Relaxed structures from a DFT study of Ge on S's site in HfS2 (P-3m1)

They can include metastable forms and reference structures, such as a clean host or a free molecule. Learned potentials proposed many of the starting structures, and made any amorphous part.

A periodic cell (GeHf18S35, charge -2), relaxed in r2SCAN+rVV10:
54
Lattice="10.8913 0 0 5.4457 9.4321 0 0 0 11.7602" pbc="T T T"
Hf 3.617 0 0.009
Hf 7.281 0.005 0.006
Hf 10.891 6.263 0.02
Hf 10.893 0.055 0.063
Hf 9.126 3.113 0.089
Hf 12.641 3.1 0.085
S 3.679 2.078 1.43
S 7.222 2.087 1.439
S 5.452 5.238 1.407
S 9.065 5.285 1.449
S 12.723 5.278 1.437
S 7.294 8.346 1.436
S 10.898 8.381 1.431
S 14.506 8.351 1.434
Ge 10.9 2.098 1.723
S 1.776 1.079 4.422
S 5.446 1.076 4.403
S 9.133 1.085 4.421
S 3.629 4.203 4.442
S 7.273 4.206 4.441
S 10.896 4.187 4.439
S 9.068 7.34 4.415
S 12.726 7.336 4.412
S 5.449 7.352 4.442
Hf 3.627 0.014 5.813
Hf 7.279 0.015 5.796
Hf 10.898 6.302 5.846
Hf 0.007 0.011 5.893
Hf 5.45 3.158 5.862
Hf 9.085 3.154 5.888
Hf 12.702 3.151 5.888
Hf 3.638 6.298 5.88
Hf 7.264 6.301 5.872
S 3.644 2.092 7.283
S 7.255 2.085 7.276
S 10.896 2.109 7.328
S 5.452 5.246 7.307
S 9.089 5.263 7.301
S 12.702 5.259 7.3
S 7.285 8.391 7.296
S 10.899 8.404 7.257
S 14.501 8.392 7.291
S 1.839 1.038 10.333
S 5.451 1.029 10.313
S 9.063 1.044 10.338
S 3.619 4.18 10.332
S 7.298 4.169 10.329
S 10.895 4.196 10.345
S 9.094 7.335 10.308
S 12.693 7.34 10.316
S 5.452 7.367 10.327
Hf 5.446 3.145 11.721
Hf 3.636 6.28 11.718
Hf 7.268 6.282 11.708

A periodic cell (GeHf18S35, atomic moments summing to 1.2 μB), relaxed in r2SCAN+rVV10:
54
Lattice="10.8913 0 0 5.4457 9.4321 0 0 0 11.7602" pbc="T T T"
Hf 5.454 3.137 0.05
Hf 1.833 3.153 0.009
Hf 3.643 6.279 0.037
Hf 7.282 6.289 0.029
Hf 10.893 6.297 0.029
Hf 9.085 9.419 0.021
S 7.292 2.094 1.449
S 14.534 8.386 1.437
S 3.633 2.09 1.462
S 5.463 5.239 1.467
S 12.716 5.248 1.454
S 9.096 5.271 1.458
S 7.303 8.37 1.451
S 10.916 8.395 1.45
Ge 10.871 2.037 1.763
S 1.785 1.071 4.412
S 5.441 1.067 4.399
S 9.097 1.073 4.405
S 3.622 4.202 4.425
S 7.259 4.2 4.425
S 10.887 4.181 4.417
S 9.065 7.344 4.4
S 12.709 7.342 4.4
S 5.441 7.352 4.426
Hf 3.63 0.01 5.822
Hf 7.255 0.009 5.816
Hf 7.257 6.3 5.847
Hf 10.888 6.304 5.825
Hf 10.887 0.007 5.876
Hf 5.439 3.158 5.851
Hf 9.069 3.158 5.875
Hf 12.704 3.157 5.876
Hf 14.52 6.298 5.852
S 3.629 2.092 7.28
S 7.252 2.09 7.277
S 10.887 2.107 7.304
S 5.441 5.25 7.288
S 9.08 5.259 7.281
S 12.692 5.261 7.282
S 7.268 8.399 7.28
S 10.889 8.397 7.256
S 14.501 8.399 7.28
S 1.827 1.053 10.348
S 5.459 1.061 10.346
S 7.253 4.2 10.348
S 10.909 4.195 10.347
S 5.467 7.297 10.331
S 9.095 7.342 10.329
S 12.73 7.331 10.342
S 9.114 1.063 10.357
S 3.638 4.18 10.356
Hf 9.059 3.187 11.741
Hf 5.473 9.363 11.719
Hf 12.719 9.427 11.754

A periodic cell (GeHf18S35, charge +2), relaxed in r2SCAN+rVV10:
54
Lattice="10.8913 0 0 5.4457 9.4321 0 0 0 11.7602" pbc="T T T"
Hf 10.925 6.263 0.018
Hf 9.121 9.382 0.01
Hf 5.499 3.1 0.118
Hf 3.675 6.285 0.093
Hf 7.316 6.276 0.113
Hf 5.49 9.254 0.134
S 10.932 8.344 1.449
S 3.617 2.08 1.466
S 7.341 2.058 1.479
S 5.482 5.203 1.514
S 9.153 5.17 1.475
S 12.723 5.154 1.451
S 7.391 8.316 1.529
S 14.455 8.303 1.524
Ge 10.825 1.383 2.481
S 1.647 1.196 4.246
S 5.414 1.122 4.316
S 9.175 1.179 4.26
S 9.029 7.381 4.33
S 12.697 7.383 4.328
S 10.863 4.235 4.383
S 3.592 4.253 4.394
S 7.249 4.254 4.395
S 5.422 7.422 4.396
Hf 3.627 0.04 5.721
Hf 7.196 0.031 5.724
Hf 10.862 6.347 5.73
Hf 5.419 3.215 5.796
Hf 7.223 6.349 5.804
Hf 14.506 6.349 5.803
Hf 10.862 0.039 5.899
Hf 9.056 3.276 5.888
Hf 12.67 3.27 5.886
S 3.577 2.104 7.186
S 7.26 2.101 7.182
S 12.655 5.348 7.248
S 7.278 8.479 7.224
S 10.856 8.474 7.158
S 14.449 8.474 7.221
S 10.862 2.154 7.28
S 5.415 5.293 7.252
S 9.07 5.349 7.255
S 3.739 4.172 10.317
S 9.105 7.296 10.338
S 12.76 7.293 10.334
S 5.482 1.039 10.361
S 10.927 4.098 10.394
S 7.261 4.169 10.36
S 5.495 7.287 10.412
S 1.751 1.023 10.482
S 9.214 1.022 10.489
Hf 2.014 3.228 11.656
Hf 8.996 3.2 11.707
Hf 12.727 9.374 11.748

A periodic cell (GeHf18S35, charge +2, atomic moments summing to 1.2 μB), relaxed in r2SCAN+rVV10:
54
Lattice="10.8913 0 0 5.4457 9.4321 0 0 0 11.7602" pbc="T T T"
Hf 7.27 0 -0.001
Hf 10.898 6.29 0.016
Hf 5.382 3.147 0.072
Hf 7.233 6.345 0.076
Hf 14.491 6.305 0.063
S 3.527 2.022 1.442
S 7.31 2.114 1.43
S 9.076 5.198 1.416
S 12.691 5.161 1.388
S 10.885 8.393 1.39
S 7.272 8.506 1.424
S 14.594 8.451 1.383
S 5.425 5.254 1.475
Ge 1.002 1.502 2.03
S 5.411 1.062 4.444
S 7.235 4.205 4.448
S 10.881 4.182 4.447
S 12.681 7.347 4.438
S 9.049 7.358 4.444
S 1.771 1.073 4.495
S 9.079 1.065 4.452
S 3.588 4.192 4.467
S 5.424 7.369 4.469
Hf 7.236 0.023 5.853
Hf 5.425 3.162 5.883
Hf 9.039 3.169 5.892
Hf 7.24 6.295 5.882
Hf 10.858 6.295 5.854
Hf 14.498 6.299 5.868
Hf 9.097 9.422 5.915
Hf 12.679 3.195 5.964
Hf 16.272 9.425 5.967
S 3.612 2.099 7.32
S 7.237 2.102 7.312
S 10.857 2.113 7.339
S 5.418 5.255 7.314
S 9.059 5.257 7.319
S 12.671 5.284 7.334
S 7.247 8.397 7.318
S 10.882 8.386 7.314
S 14.464 8.388 7.335
S 1.829 1.046 10.212
S 5.473 1.109 10.317
S 9.095 1.119 10.329
S 10.845 4.138 10.338
S 3.724 4.218 10.287
S 7.142 4.252 10.304
S 5.463 7.229 10.274
S 9.054 7.285 10.312
S 12.715 7.335 10.338
Hf 1.888 3.204 11.517
Hf 5.44 9.329 11.487
Hf 8.848 3.278 11.616
Hf 9.122 9.404 11.604

A periodic cell (GeHf18S35, charge +4), relaxed in r2SCAN+rVV10:
54
Lattice="10.8913 0 0 5.4457 9.4321 0 0 0 11.7602" pbc="T T T"
Hf 10.89 6.301 0
Hf 9.083 9.43 0
Hf 5.436 3.122 0.132
Hf 14.498 6.295 0.138
Hf 7.285 6.307 0.163
S 7.357 2.119 1.424
S 9.098 5.137 1.432
S 12.68 5.154 1.448
S 10.892 8.387 1.437
S 7.176 8.462 1.43
S 14.59 8.462 1.421
S 3.54 2.119 1.451
S 5.443 5.24 1.528
Ge 10.898 2.104 3.007
S 1.728 1.103 4.378
S 5.452 1.052 4.37
S 9.178 1.099 4.371
S 10.902 4.088 4.381
S 3.597 4.167 4.443
S 7.303 4.165 4.442
S 9.078 7.33 4.368
S 12.716 7.33 4.367
S 5.449 7.375 4.437
Hf 5.447 3.156 5.832
Hf 3.645 6.278 5.825
Hf 7.254 6.28 5.819
Hf 10.898 6.33 5.798
Hf 9.125 9.405 5.795
Hf 12.668 9.403 5.793
Hf 1.869 3.17 6.023
Hf 9.031 3.166 6.013
Hf 5.447 9.374 6.01
S 10.898 8.383 7.231
S 3.658 2.033 7.289
S 7.247 2.032 7.282
S 10.899 2.092 7.348
S 5.449 5.238 7.27
S 9.12 5.284 7.282
S 12.675 5.287 7.289
S 7.326 8.394 7.282
S 14.465 8.395 7.281
S 9.11 1.073 10.335
S 3.73 4.254 10.296
S 7.139 4.264 10.306
S 5.444 7.195 10.303
S 1.77 1.086 10.36
S 5.434 1.087 10.361
S 10.898 4.136 10.361
S 9.048 7.322 10.374
S 12.73 7.311 10.363
Hf 8.891 3.251 11.542
Hf 5.442 9.222 11.533
Hf 2.005 3.257 11.571
Hf 12.691 9.426 11.737

A periodic cell (GeHf18S35, charge -1, atomic moments summing to 0.6 μB), relaxed in r2SCAN+rVV10:
54
Lattice="10.8913 0 0 5.4457 9.4321 0 0 0 11.7602" pbc="T T T"
Hf 9.11 3.144 0.01
Hf 10.888 6.28 0.014
Hf 9.067 9.426 0.013
Hf 12.613 3.094 0.062
S 3.638 2.087 1.444
S 7.272 2.101 1.434
S 5.452 5.239 1.424
S 9.076 5.271 1.437
S 12.708 5.253 1.441
S 7.281 8.358 1.428
S 10.911 8.393 1.431
S 14.537 8.376 1.421
Ge 10.878 2.063 1.783
S 1.788 1.071 4.435
S 5.451 1.069 4.407
S 9.119 1.075 4.434
S 3.631 4.206 4.438
S 7.274 4.204 4.436
S 10.897 4.188 4.445
S 9.075 7.345 4.418
S 12.721 7.344 4.416
S 5.452 7.356 4.44
Hf 3.636 0.017 5.828
Hf 7.272 0.016 5.819
Hf 0.009 0.009 5.897
Hf 5.452 3.16 5.859
Hf 9.081 3.159 5.89
Hf 12.712 3.155 5.889
Hf 3.642 6.301 5.873
Hf 7.264 6.301 5.865
Hf 10.899 6.304 5.852
S 3.65 2.097 7.29
S 7.255 2.093 7.287
S 10.898 2.11 7.324
S 5.452 5.247 7.301
S 9.085 5.264 7.3
S 12.711 5.263 7.299
S 7.284 8.392 7.298
S 10.899 8.403 7.269
S 14.506 8.396 7.296
S 1.848 1.038 10.319
S 5.455 1.046 10.329
S 9.069 1.045 10.321
S 3.598 4.161 10.345
S 7.273 4.179 10.328
S 10.899 4.221 10.319
S 5.452 7.328 10.313
S 9.093 7.342 10.314
S 12.712 7.34 10.325
Hf 0.012 0.003 11.733
Hf 3.625 6.262 11.746
Hf 7.272 6.282 11.731
Hf 7.283 0.005 11.752
Hf 5.431 3.141 11.754

A periodic cell (GeHf18S35, charge +1, atomic moments summing to 0.6 μB), relaxed in r2SCAN+rVV10:
54
Lattice="10.8913 0 0 5.4457 9.4321 0 0 0 11.7602" pbc="T T T"
Hf 5.563 9.277 0.03
Hf 12.822 9.37 0.018
Hf 1.973 3.116 0.054
Hf 5.498 3.077 0.099
Hf 3.72 6.229 0.091
Hf 10.991 6.234 0.05
Hf 7.354 6.273 0.075
S 3.782 1.977 1.508
S 7.41 2.039 1.483
S 5.549 5.186 1.501
S 9.19 5.161 1.475
S 12.801 5.208 1.487
S 7.455 8.288 1.499
S 11.007 8.332 1.451
S 14.605 8.329 1.48
Ge 11.516 1.697 2.029
S 1.575 1.209 4.185
S 5.345 1.146 4.36
S 8.957 1.156 4.383
S 3.525 4.266 4.393
S 7.156 4.262 4.412
S 10.757 4.26 4.391
S 5.336 7.412 4.386
S 8.96 7.396 4.359
S 12.609 7.412 4.373
Hf 3.582 0.046 5.761
Hf 7.157 0.083 5.784
Hf 10.728 0.058 5.824
Hf 5.336 3.226 5.834
Hf 12.583 3.273 5.839
Hf 7.148 6.361 5.825
Hf 10.781 6.359 5.776
Hf 14.417 6.36 5.803
Hf 8.951 3.227 5.88
S 3.476 2.131 7.197
S 12.584 5.332 7.25
S 7.161 8.523 7.186
S 10.751 8.48 7.211
S 14.395 8.469 7.248
S 7.137 2.151 7.271
S 10.807 2.156 7.25
S 5.33 5.321 7.267
S 8.975 5.341 7.265
S 7.331 4.141 10.348
S 9.184 7.259 10.337
S 1.884 1.011 10.398
S 5.566 1.011 10.352
S 3.764 4.122 10.4
S 5.57 7.238 10.38
S 12.82 7.27 10.358
S 9.262 1.032 10.451
S 11.002 4.053 10.455
Hf 9.004 3.192 11.736
Hf 9.207 9.352 11.737

A periodic cell (GeHf18S35, charge +3, atomic moments summing to 0.6 μB), relaxed in r2SCAN+rVV10:
54
Lattice="10.8913 0 0 5.4457 9.4321 0 0 0 11.7602" pbc="T T T"
Hf 10.893 6.299 -0.001
Hf 5.454 3.116 0.122
Hf 7.284 6.307 0.149
Hf 14.506 6.309 0.136
S 3.545 2.105 1.438
S 7.369 2.103 1.432
S 9.106 5.137 1.422
S 12.669 5.155 1.443
S 10.894 8.384 1.434
S 7.193 8.464 1.422
S 14.579 8.473 1.432
S 5.447 5.238 1.527
Ge 10.892 2.092 2.908
S 1.732 1.106 4.379
S 5.446 1.057 4.384
S 9.165 1.105 4.392
S 10.893 4.091 4.397
S 3.602 4.171 4.449
S 9.069 7.332 4.374
S 12.717 7.329 4.373
S 5.449 7.372 4.44
S 7.297 4.169 4.452
Hf 3.643 6.28 5.835
Hf 7.256 6.28 5.83
Hf 10.895 6.316 5.79
Hf 9.112 9.41 5.806
Hf 12.676 9.407 5.795
Hf 5.447 3.156 5.85
Hf 1.851 3.168 6.002
Hf 9.044 3.164 6.006
Hf 5.446 9.387 5.99
S 10.893 8.38 7.233
S 3.65 2.043 7.292
S 7.244 2.037 7.289
S 5.446 5.245 7.282
S 9.112 5.288 7.292
S 12.678 5.288 7.289
S 7.314 8.394 7.288
S 14.472 8.394 7.282
S 10.897 2.09 7.355
S 1.786 1.074 10.33
S 9.093 1.058 10.301
S 10.897 4.148 10.334
S 3.719 4.242 10.341
S 7.164 4.242 10.322
S 5.437 7.229 10.334
S 5.442 1.078 10.351
S 9.056 7.321 10.362
S 12.731 7.314 10.358
Hf 1.958 3.225 11.585
Hf 8.936 3.218 11.553
Hf 5.441 9.289 11.556
Hf 12.698 9.427 11.743
Hf 9.088 9.426 11.754

A periodic cell (GeHf18S35, charge +3, atomic moments summing to 0.5 μB), relaxed in r2SCAN+rVV10:
54
Lattice="10.8913 0 0 5.4457 9.4321 0 0 0 11.7602" pbc="T T T"
Hf 5.516 3.177 0.118
Hf 3.682 6.359 0.133
Hf 7.351 6.361 0.137
S 3.609 2.159 1.434
S 7.429 2.156 1.423
S 9.173 5.193 1.41
S 12.734 5.206 1.435
S 10.954 8.437 1.429
S 7.261 8.516 1.415
S 14.64 8.525 1.429
S 5.515 5.295 1.521
Ge 10.784 2.065 2.903
S 1.645 1.099 4.37
S 5.367 1.053 4.379
S 9.075 1.102 4.4
S 10.805 4.09 4.388
S 3.526 4.172 4.443
S 7.211 4.167 4.448
S 8.984 7.33 4.363
S 12.635 7.333 4.371
S 5.363 7.374 4.44
Hf 5.365 3.148 5.848
Hf 7.172 6.277 5.824
Hf 10.81 6.313 5.779
Hf 14.45 6.278 5.835
Hf 9.031 9.406 5.795
Hf 12.589 9.403 5.802
Hf 8.959 3.16 6.003
Hf 12.658 3.165 5.981
Hf 16.251 9.386 5.993
S 10.803 8.375 7.228
S 3.561 2.039 7.279
S 7.16 2.038 7.291
S 10.818 2.095 7.348
S 5.363 5.24 7.279
S 9.03 5.289 7.283
S 12.591 5.281 7.276
S 7.233 8.395 7.28
S 14.389 8.391 7.286
S 1.848 1.13 10.324
S 5.508 1.139 10.348
S 9.153 1.108 10.3
S 10.964 4.2 10.328
S 3.785 4.299 10.328
S 7.226 4.294 10.314
S 5.5 7.284 10.33
S 12.803 7.367 10.348
S 9.122 7.377 10.354
Hf 9.003 3.275 11.544
Hf 2.03 3.283 11.578
Hf 5.509 9.345 11.554
Hf 7.314 0.043 11.734
Hf 3.707 0.053 11.747
Hf 10.964 6.357 11.748

A periodic cell (GeHf18S35, charge +3, atomic moments summing to 0.5 μB), relaxed in r2SCAN+rVV10:
54
Lattice="10.8913 0 0 5.4457 9.4321 0 0 0 11.7602" pbc="T T T"
Hf 5.471 3.155 0.061
Hf 7.294 6.324 0.101
Hf 14.538 6.322 0.08
S 3.569 2.122 1.397
S 7.373 2.119 1.393
S 9.116 5.158 1.385
S 12.702 5.166 1.4
S 10.909 8.4 1.411
S 7.196 8.481 1.376
S 14.61 8.487 1.388
S 5.46 5.253 1.484
Ge 10.873 2.143 2.937
S 1.726 1.122 4.402
S 5.426 1.074 4.413
S 9.13 1.118 4.414
S 10.877 4.129 4.407
S 12.689 7.349 4.416
S 9.059 7.353 4.408
S 3.58 4.189 4.467
S 7.284 4.186 4.471
S 5.432 7.385 4.459
Hf 10.87 6.323 5.84
Hf 9.094 9.424 5.839
Hf 12.652 9.425 5.838
Hf 5.424 3.173 5.86
Hf 7.238 6.302 5.851
Hf 14.512 6.301 5.856
Hf 9.022 3.182 6.024
Hf 12.72 3.183 6.014
Hf 16.316 9.415 5.985
S 3.629 2.075 7.308
S 7.231 2.072 7.31
S 5.431 5.265 7.297
S 9.088 5.299 7.321
S 12.661 5.299 7.314
S 7.286 8.413 7.299
S 10.871 8.402 7.272
S 14.458 8.413 7.298
S 10.88 2.108 7.362
S 1.819 1.083 10.282
S 5.463 1.094 10.324
S 9.096 1.07 10.265
S 10.913 4.17 10.305
S 3.74 4.258 10.278
S 7.186 4.253 10.28
S 5.456 7.239 10.268
S 9.068 7.327 10.344
S 12.753 7.33 10.329
Hf 1.983 3.241 11.538
Hf 8.96 3.233 11.531
Hf 5.464 9.303 11.492
Hf 3.67 0.019 11.732
Hf 7.274 0.011 11.721
Hf 10.923 6.316 11.742

A periodic cell (GeHf18S35, charge +1, atomic moments summing to 0.6 μB), relaxed in r2SCAN+rVV10:
54
Lattice="10.8913 0 0 5.4457 9.4321 0 0 0 11.7602" pbc="T T T"
Hf 7.244 0.177 0.021
Hf 12.735 3.352 0.017
Hf 10.897 0.029 0.104
Hf 3.622 0.165 0.068
Hf 5.427 3.298 0.076
Hf 7.268 6.443 0.065
Hf 14.486 6.443 0.092
S 3.632 2.261 1.48
S 7.248 2.257 1.467
S 5.428 5.398 1.489
S 12.666 5.417 1.484
S 9.07 5.476 1.477
S 7.29 8.538 1.518
S 10.899 8.547 1.461
S 14.492 8.554 1.515
Ge 10.807 2.618 2.015
S 10.907 3.848 4.142
S 9.072 7.213 4.349
S 12.748 7.198 4.346
S 1.811 0.884 4.385
S 5.464 0.929 4.365
S 9.126 0.887 4.376
S 3.652 4.065 4.381
S 7.271 4.061 4.382
S 5.462 7.212 4.411
Hf 10.909 6.237 5.744
Hf 1.871 2.97 5.81
Hf 5.461 3.019 5.801
Hf 9.066 2.979 5.811
Hf 3.653 6.149 5.828
Hf 7.274 6.153 5.819
Hf 9.084 9.31 5.777
Hf 12.732 9.309 5.767
Hf 5.47 9.282 5.886
S 3.651 1.946 7.244
S 7.278 1.943 7.234
S 10.911 1.995 7.248
S 9.162 5.083 7.171
S 12.655 5.082 7.169
S 10.913 8.211 7.199
S 5.465 5.099 7.263
S 7.308 8.238 7.268
S 14.508 8.246 7.26
S 9.052 7.526 10.345
S 5.434 1.218 10.36
S 10.877 4.336 10.368
S 3.617 4.38 10.378
S 7.214 4.41 10.361
S 5.421 7.53 10.409
S 12.717 7.511 10.361
S 1.731 1.232 10.466
S 9.161 1.245 10.477
Hf 8.987 3.381 11.754
Hf 10.86 6.477 11.754

A periodic cell (GeHf18S35, charge +2), relaxed in r2SCAN+rVV10:
54
Lattice="10.8913 0 0 5.4457 9.4321 0 0 0 11.7602" pbc="T T T"
Hf 8.896 3.194 0.02
Hf 10.799 6.261 0.044
Hf 5.398 9.261 0.001
Hf 8.998 9.377 0.035
Hf 5.415 3.117 0.104
Hf 7.195 6.257 0.136
Hf 14.477 6.295 0.102
S 7.122 1.967 1.515
S 3.498 2.075 1.461
S 5.367 5.205 1.532
S 9.014 5.21 1.515
S 12.619 5.155 1.458
S 10.807 8.347 1.456
S 14.335 8.349 1.513
S 7.198 8.359 1.51
Ge 9.916 1.512 2.083
S 9.262 1.123 4.281
S 1.905 1.082 4.427
S 5.533 1.074 4.415
S 3.72 4.206 4.449
S 7.355 4.205 4.441
S 10.998 4.191 4.425
S 12.805 7.343 4.412
S 5.538 7.356 4.438
S 9.163 7.352 4.42
Hf 3.721 0.026 5.832
Hf 7.35 6.302 5.845
Hf 10.99 6.297 5.823
Hf 1.927 3.17 5.911
Hf 5.533 3.168 5.879
Hf 9.179 3.241 5.913
Hf 3.726 6.298 5.877
Hf 5.615 9.418 5.907
Hf 12.715 9.401 5.851
S 14.604 8.457 7.247
S 3.729 2.095 7.314
S 7.396 2.074 7.251
S 10.962 2.099 7.296
S 5.543 5.261 7.313
S 9.182 5.282 7.311
S 12.785 5.27 7.31
S 7.378 8.399 7.313
S 10.991 8.402 7.283
S 5.34 1.046 10.343
S 3.63 4.199 10.297
S 12.64 7.26 10.343
S 1.664 1.042 10.438
S 10.798 4.074 10.448
S 7.144 4.175 10.387
S 5.369 7.247 10.378
S 8.976 7.286 10.362
S 9.05 1.043 10.454
Hf 1.961 3.239 11.643
Hf 12.564 9.36 11.687

A periodic cell (GeHf36S71, charge -2), relaxed in r2SCAN+rVV10:
108
Lattice="10.8913 -6.2881 -5.8801 0 12.5762 -5.8801 10.8913 6.2881 5.8801" pbc="T T T"
S 10.89 -2.067 -7.302
S 9.083 1.055 -7.315
S 12.699 1.055 -7.317
S 7.262 4.193 -7.316
S 10.89 4.202 -7.31
S 14.519 4.192 -7.316
S 5.447 7.337 -7.317
S 9.089 7.343 -7.309
S 12.693 7.343 -7.309
S 16.335 7.338 -7.316
S 3.639 10.483 -7.318
S 7.27 10.475 -7.308
S 10.891 10.467 -7.307
S 14.51 10.475 -7.309
S 18.142 10.483 -7.318
Hf 10.892 -0.038 -5.861
Hf 9.078 3.13 -5.877
Hf 12.703 3.129 -5.878
Hf 7.262 6.289 -5.89
Hf 10.891 6.284 -5.864
Hf 14.521 6.288 -5.89
Hf 5.434 9.441 -5.878
Hf 9.074 9.432 -5.864
Hf 12.707 9.432 -5.864
Hf 16.347 9.442 -5.878
Hf 10.89 -6.204 -5.808
Hf 9.149 -3.187 -5.805
Hf 12.63 -3.189 -5.806
S 7.257 2.098 -4.459
S 14.524 2.099 -4.459
S 5.447 5.24 -4.461
S 16.335 5.24 -4.46
S 3.631 8.379 -4.459
S 18.149 8.379 -4.459
S 9.062 -1.004 -4.425
S 12.722 -1.005 -4.425
S 10.89 2.11 -4.444
S 9.07 5.242 -4.446
S 12.712 5.241 -4.446
S 7.258 8.38 -4.447
S 10.891 8.382 -4.431
S 14.524 8.379 -4.447
S 1.845 11.493 -4.427
S 5.456 11.521 -4.444
S 9.078 11.532 -4.447
S 12.702 11.532 -4.446
S 16.327 11.522 -4.443
S 19.938 11.492 -4.425
Ge 10.889 -4.197 -4.169
S 1.84 1.032 -1.424
S 5.447 1.038 -1.438
S 9.074 1.046 -1.435
S 12.707 1.045 -1.435
S 16.335 1.037 -1.436
S 19.942 1.034 -1.424
S 3.62 4.183 -1.438
S 7.266 4.194 -1.444
S 10.89 4.197 -1.432
S 14.517 4.194 -1.442
S 18.162 4.182 -1.44
S 5.449 7.34 -1.442
S 9.078 7.338 -1.436
S 12.703 7.339 -1.436
S 16.333 7.339 -1.441
S 7.265 10.476 -1.433
S 10.891 10.476 -1.437
S 14.517 10.476 -1.433
S 9.074 13.618 -1.441
S 12.707 13.618 -1.442
S 10.89 16.783 -1.439
Hf 3.599 0.018 0.016
Hf 7.245 0.006 0.003
Hf 10.89 0.001 -0.008
Hf 14.535 0.005 0.003
Hf 18.185 0.017 0.017
Hf 5.398 3.142 -0.021
Hf 9.058 3.146 -0.005
Hf 12.723 3.146 -0.005
Hf 16.385 3.143 -0.02
Hf 3.604 6.245 -0.023
Hf 18.177 6.243 -0.022
Hf 7.248 6.28 -0.016
Hf 10.891 6.287 -0.001
Hf 14.533 6.281 -0.015
Hf 5.439 9.418 -0.005
Hf 9.075 9.433 0
Hf 12.707 9.433 0
Hf 16.342 9.418 -0.005
Hf 7.268 12.587 -0.005
Hf 10.891 12.588 -0.015
Hf 14.513 12.587 -0.006
Hf 9.098 15.763 -0.022
Hf 12.683 15.763 -0.022
S 7.265 2.095 1.424
S 10.89 2.096 1.419
S 14.517 2.095 1.423
S 5.444 5.239 1.421
S 9.072 5.244 1.427
S 12.709 5.245 1.427
S 16.335 5.24 1.422
S 7.262 8.379 1.426
S 10.891 8.384 1.435
S 14.52 8.38 1.427
S 9.079 11.53 1.427
S 12.702 11.53 1.427
S 10.89 14.672 1.42
S 3.677 2.087 1.454
S 18.106 2.085 1.456

A periodic cell (GeHf36S71, atomic moments summing to 1.2 μB), relaxed in r2SCAN+rVV10:
108
Lattice="10.8913 -6.2881 -5.8801 0 12.5762 -5.8801 10.8913 6.2881 5.8801" pbc="T T T"
S 10.897 -2.083 -7.313
S 9.082 1.054 -7.315
S 12.711 1.051 -7.312
S 7.265 4.19 -7.322
S 10.897 4.199 -7.314
S 14.53 4.188 -7.321
S 5.45 7.333 -7.323
S 9.099 7.346 -7.323
S 12.699 7.346 -7.322
S 16.346 7.333 -7.322
S 3.634 10.475 -7.316
S 7.269 10.479 -7.313
S 10.898 10.467 -7.319
S 14.528 10.48 -7.313
S 18.163 10.477 -7.314
Hf 7.273 0.008 -5.871
Hf 10.894 0.019 -5.862
Hf 14.518 0.005 -5.867
Hf 5.451 3.137 -5.882
Hf 9.08 3.147 -5.886
Hf 12.714 3.146 -5.885
Hf 7.26 6.283 -5.896
Hf 10.899 6.284 -5.867
Hf 14.535 6.283 -5.895
Hf 1.825 9.407 -5.874
Hf 5.449 9.426 -5.886
Hf 9.079 9.437 -5.866
Hf 12.718 9.436 -5.866
Hf 16.347 9.428 -5.886
Hf 3.63 12.56 -5.864
Hf 18.168 12.566 -5.868
S 5.459 5.24 -4.454
S 9.075 5.247 -4.452
S 12.72 5.246 -4.451
S 16.337 5.239 -4.453
S 7.267 8.376 -4.454
S 14.53 8.376 -4.454
S 9.087 11.533 -4.45
S 12.709 11.533 -4.451
S 9.078 -1.021 -4.441
S 12.709 -1.025 -4.437
S 7.267 2.11 -4.443
S 10.897 2.116 -4.442
S 14.526 2.109 -4.442
S 3.648 8.367 -4.445
S 10.898 8.386 -4.441
S 18.148 8.369 -4.445
S 1.837 11.488 -4.447
S 5.458 11.519 -4.445
S 16.341 11.522 -4.447
S 19.961 11.496 -4.447
Ge 10.884 -4.277 -4.147
S 1.8 1.052 -1.403
S 5.44 1.05 -1.419
S 9.078 1.051 -1.436
S 12.717 1.051 -1.436
S 16.355 1.052 -1.422
S 19.998 1.053 -1.405
S 3.637 4.203 -1.423
S 7.255 4.187 -1.423
S 10.896 4.189 -1.432
S 14.538 4.187 -1.424
S 18.149 4.211 -1.431
S 5.452 7.332 -1.428
S 9.078 7.327 -1.429
S 12.714 7.328 -1.43
S 16.338 7.336 -1.431
S 7.268 10.47 -1.435
S 10.897 10.468 -1.434
S 14.526 10.47 -1.435
S 9.08 13.603 -1.436
S 12.715 13.6 -1.437
S 10.899 16.701 -1.445
Hf 7.262 -0.001 -0.002
Hf 10.898 0.005 -0.012
Hf 14.534 0 -0.003
Hf 5.447 3.141 0.024
Hf 9.078 3.145 0.002
Hf 12.715 3.146 0.001
Hf 16.346 3.144 0.022
Hf 1.826 3.177 -0.017
Hf 19.96 3.184 -0.03
Hf 7.261 6.285 0.008
Hf 10.896 6.286 0.003
Hf 14.532 6.287 0.006
Hf 5.452 9.424 -0.001
Hf 9.08 9.425 0.001
Hf 12.714 9.426 0.001
Hf 7.27 12.567 -0.004
Hf 10.898 12.561 0
Hf 14.525 12.567 -0.004
Hf 9.08 15.697 0.008
Hf 10.901 18.775 -0.044
S 3.611 2.095 1.44
S 7.268 2.091 1.441
S 10.897 2.09 1.43
S 14.528 2.092 1.439
S 18.185 2.099 1.437
S 5.447 5.242 1.446
S 9.082 5.237 1.439
S 12.712 5.237 1.439
S 16.346 5.243 1.444
S 7.266 8.381 1.44
S 10.897 8.379 1.436
S 14.528 8.382 1.44
S 9.08 11.519 1.436
S 12.714 11.518 1.437
S 10.898 14.651 1.439
